Relaxed structures: TiNi2CuAl2

One point defect at a time was put into TiNi2CuAl2: Al vacancy (next to 4 Al, 2 Cu, 6 Ni and 2 Ti); Cu-on-Ti antisite; B interstitial. The perfect cell has 24 atoms. Its lattice was held, and the atoms relaxed.

TiNi2CuAl2 (Amm2), relaxed in PBEsol:
{"group": "Amm2", "cell": {"a": 2.745, "b": 4.232, "c": 12.954}, "sites": [["Al", "2b", 0.5, 0, 0.1709], ["Al", "2b", 0.5, 0, 0.4923], ["Cu", "2a", 0, 0, 0.6583], ["Ni", "2a", 0, 0, 0.0101], ["Ni", "2a", 0, 0, 0.3305], ["Ti", "2b", 0.5, 0, 0.8379]]}

TiNi2CuAl2 (Amm2), relaxed in r2SCAN+rVV10:
{"group": "Amm2", "cell": {"a": 2.783, "b": 4.207, "c": 12.86}, "sites": [["Al", "2b", 0.5, 0, 0.1701], ["Al", "2b", 0.5, 0, 0.4939], ["Cu", "2a", 0, 0, 0.6588], ["Ni", "2a", 0, 0, 0.008], ["Ni", "2a", 0, 0, 0.3322], ["Ti", "2b", 0.5, 0, 0.837]]}

A neutral Al vacancy (next to 4 Al, 2 Cu, 6 Ni and 2 Ti) in TiNi2CuAl2 (Amm2), 24-atom cell, relaxed in r2SCAN:
23
Lattice="-5.5628 4.2209 0 -5.5628 -4.2209 0 -2.7814 2.1105 6.4627" pbc="T T T"
Ni -8.461 0.25 0.036
Al -6.953 2.11 0.029
Ni -5.446 3.971 0.036
Ni -2.938 -0.249 0.176
Ni -5.406 0.249 0.176
Cu -8.318 -2.08 2.093
Cu -5.589 -2.141 2.093
Al -9.735 0 2.051
Al -6.896 0.024 2.063
Cu -8.469 2.092 2.112
Cu -5.438 2.129 2.112
Al -7.011 4.197 2.063
Al -4.172 0 2.43
Ni -8.328 0.016 3.938
Ni -5.579 4.205 3.938
Ti -6.953 -2.11 4.307
Ti -6.953 2.11 4.338
Ni -5.569 0.016 4.477
Ni -8.338 4.205 4.477
Ti -9.725 1.919 4.651
Ti -4.182 2.302 4.651
Al -7.374 0.007 6.24
Al -6.533 4.214 6.24

A neutral Al vacancy (next to 4 Al, 2 Cu, 6 Ni and 2 Ti) in TiNi2CuAl2 (Amm2), 24-atom cell, relaxed in PBEsol:
23
Lattice="-5.4896 4.232 0 -5.4896 -4.232 0 -2.7448 2.116 6.4772" pbc="T T T"
Ni -8.336 0.237 0.045
Al -6.862 2.116 0.007
Ni -5.388 3.995 0.045
Ni -2.888 -0.241 0.183
Ni -5.347 0.241 0.183
Cu -8.21 -2.09 2.111
Cu -5.514 -2.142 2.111
Al -9.607 0 2.061
Al -6.809 0.017 2.079
Cu -8.344 2.098 2.106
Cu -5.38 2.134 2.106
Al -6.915 4.215 2.079
Al -4.117 0 2.424
Ni -8.22 0.01 3.961
Ni -5.505 4.222 3.961
Ti -6.862 -2.116 4.336
Ti -6.862 2.116 4.364
Ni -5.502 0.005 4.468
Ni -8.222 4.227 4.468
Ti -9.586 1.953 4.625
Ti -4.138 2.279 4.625
Al -7.291 0.008 6.26
Al -6.433 4.224 6.26

A neutral Al vacancy (next to 4 Al, 2 Cu, 6 Ni and 2 Ti) in TiNi2CuAl2 (Amm2), 24-atom cell, relaxed in r2SCAN+rVV10:
23
Lattice="-5.5669 4.2072 0 -5.5669 -4.2072 0 -2.7834 2.1036 6.43" pbc="T T T"
Ni -8.472 0.256 0.032
Al -6.959 2.104 0.033
Ni -5.445 3.951 0.032
Ni -2.945 -0.257 0.17
Ni -5.405 0.257 0.17
Al -9.742 0 2.037
Al -6.899 0.021 2.045
Al -7.018 4.186 2.045
Cu -8.326 -2.073 2.091
Cu -5.591 -2.135 2.091
Cu -8.478 2.086 2.108
Cu -5.439 2.122 2.108
Al -4.175 0 2.417
Ni -8.332 0.017 3.913
Ni -5.585 4.19 3.913
Ti -6.959 -2.104 4.287
Ti -6.959 2.104 4.314
Ni -5.574 0.016 4.455
Ni -8.343 4.191 4.455
Ti -9.733 1.907 4.63
Ti -4.184 2.3 4.63
Al -7.393 0.008 6.211
Al -6.525 4.2 6.211

A neutral Cu-on-Ti antisite in TiNi2CuAl2 (Amm2), 24-atom cell, relaxed in r2SCAN:
24
Lattice="-5.5628 4.2209 0 -5.5628 -4.2209 0 -2.7814 2.1105 6.4627" pbc="T T T"
Ni -5.554 -0.027 0.042
Ni -2.79 0.027 0.042
Ni -11.14 0.019 0.14
Ni -8.33 -0.019 0.14
Cu -5.553 -2.118 2.05
Cu -8.352 2.101 2.079
Cu -5.555 2.12 2.079
Cu -2.791 2.118 2.05
Al -9.735 0 2.225
Al -6.944 -0.019 2.227
Al -4.172 0 2.175
Al -6.962 4.24 2.227
Cu -6.953 -2.11 4.332
Ni -8.355 0.077 4.313
Ni -5.524 0.077 4.281
Ni -8.383 4.144 4.281
Ni -5.552 4.144 4.313
Ti -9.815 2.119 4.375
Ti -6.953 2.11 4.36
Ti -4.092 2.102 4.375
Al -6.934 -0.071 6.329
Al -6.973 4.292 6.329
Al -9.735 0 6.388
Al -9.735 4.221 6.398

A neutral Cu-on-Ti antisite in TiNi2CuAl2 (Amm2), 24-atom cell, relaxed in PBEsol:
24
Lattice="-5.4896 4.232 0 -5.4896 -4.232 0 -2.7448 2.116 6.4772" pbc="T T T"
Ni -10.99 0.017 0.149
Ni -8.224 -0.017 0.149
Ni -5.479 -0.025 0.065
Ni -2.755 0.025 0.065
Cu -8.242 -2.109 2.06
Cu -5.482 -2.123 2.06
Cu -8.24 2.106 2.069
Cu -5.484 2.126 2.069
Al -9.607 0 2.238
Al -6.853 -0.015 2.233
Al -4.117 0 2.19
Al -6.871 4.247 2.233
Ni -8.239 0.063 4.311
Ni -5.457 0.061 4.282
Ni -8.267 4.171 4.282
Ni -5.485 4.169 4.311
Cu -6.862 -2.116 4.355
Ti -9.669 2.125 4.39
Ti -6.862 2.116 4.366
Ti -4.055 2.107 4.39
Al -6.845 -0.065 6.335
Al -6.879 4.297 6.335
Al -9.607 0 6.391
Al -9.607 4.232 6.397

A neutral Cu-on-Ti antisite in TiNi2CuAl2 (Amm2), 24-atom cell, relaxed in r2SCAN+rVV10:
24
Lattice="-5.5669 4.2072 0 -5.5669 -4.2072 0 -2.7834 2.1036 6.43" pbc="T T T"
Ni -5.558 -0.028 0.036
Ni -2.793 0.028 0.036
Ni -11.148 0.018 0.128
Ni -8.336 -0.018 0.128
Cu -5.557 -2.111 2.047
Cu -2.793 2.111 2.047
Cu -8.358 2.094 2.072
Cu -5.56 2.113 2.072
Al -9.742 0 2.209
Al -6.95 -0.02 2.212
Al -4.175 0 2.161
Al -6.967 4.228 2.212
Cu -6.959 -2.104 4.305
Ni -8.36 0.074 4.294
Ni -5.529 0.074 4.262
Ti -6.959 2.104 4.338
Ni -8.388 4.133 4.262
Ni -5.557 4.133 4.294
Ti -9.822 2.112 4.352
Ti -4.095 2.095 4.352
Al -6.939 -0.069 6.304
Al -6.978 4.276 6.304
Al -9.742 0 6.361
Al -9.742 4.207 6.37

A neutral B interstitial in TiNi2CuAl2 (Amm2), 24-atom cell, relaxed in r2SCAN:
25
Lattice="-5.5628 4.2209 0 -5.5628 -4.2209 0 -2.7814 2.1105 6.4627" pbc="T T T"
Ni -5.55 0.091 0.104
Ni -5.589 4.231 0.065
Ni -2.798 -0.089 0.322
Cu -5.579 -2.164 2.04
Cu -8.305 -2.105 1.981
Cu -8.366 2.088 1.973
Cu -5.571 2.087 1.995
Al -9.734 -0.02 2.067
Al -6.941 0.006 2.104
Al -4.183 -0.001 2.249
Al -6.973 4.166 2.249
Ni -8.347 0.051 4.045
Ni -11.075 0.351 4.086
Ti -6.998 -2.006 4.301
Ni -5.59 -0.013 4.254
Ti -6.986 2.11 4.327
Ti -9.665 2.219 4.303
Ti -4.165 2.151 4.256
Ni -8.337 4.331 4.366
B -5.554 3.213 5.365
Al -6.979 0.034 6.315
Al -9.621 0.136 6.32
Al -9.762 4.263 6.346
Al -7.004 4.341 6.399
Ni -11.118 2.188 6.456

A neutral B interstitial in TiNi2CuAl2 (Amm2), 24-atom cell, relaxed in PBEsol:
25
Lattice="-5.4896 4.232 0 -5.4896 -4.232 0 -2.7448 2.116 6.4772" pbc="T T T"
Al -4.183 2.252 0.015
Ni -8.188 0.115 0.059
Ni -5.501 0.059 0.178
Ni -2.797 -0.032 0.264
Cu -8.244 2.127 1.902
Cu -5.46 -2.157 2.036
Cu -5.541 2.084 2.037
Cu -8.201 -2.125 2.098
Al -9.565 -0.015 2.058
Al -6.867 0 2.183
Al -6.87 4.198 2.16
Al -4.106 -0.007 2.272
Ni -10.893 0.292 3.961
Ni -8.255 -0.13 4.181
Ti -6.767 -2.039 4.343
Ni -5.506 -0.002 4.257
Ti -7.019 2.112 4.296
Ti -4.19 2.113 4.295
Ti -9.455 2.192 4.333
Ni -8.153 4.444 4.325
B -5.607 3.279 5.311
Al -6.892 0.061 6.299
Al -9.611 4.296 6.318
Al -9.565 0.11 6.37
Ni -8.231 -2.066 6.453

A neutral B interstitial in TiNi2CuAl2 (Amm2), 24-atom cell, relaxed in r2SCAN+rVV10:
25
Lattice="-5.5669 4.2072 0 -5.5669 -4.2072 0 -2.7834 2.1036 6.43" pbc="T T T"
Ni -5.55 0.09 0.099
Ni -5.596 4.214 0.058
Ni -2.802 -0.093 0.318
Cu -5.583 -2.156 2.03
Cu -8.31 -2.095 1.972
Cu -8.373 2.08 1.97
Cu -5.577 2.082 1.993
Al -9.742 -0.019 2.051
Al -6.945 0.007 2.088
Al -4.187 0.001 2.237
Al -6.979 4.154 2.237
Ni -8.353 0.05 4.019
Ni -11.08 0.356 4.064
Ni -5.595 -0.012 4.236
Ti -4.168 2.143 4.234
Ti -7.002 -2 4.276
Ti -6.993 2.104 4.307
Ti -9.671 2.213 4.28
Ni -8.345 4.321 4.351
B -5.557 3.205 5.337
Al -6.986 0.03 6.287
Al -9.625 0.133 6.289
Al -9.77 4.247 6.322
Ni -11.126 2.176 6.414
Al -7.01 4.324 6.372
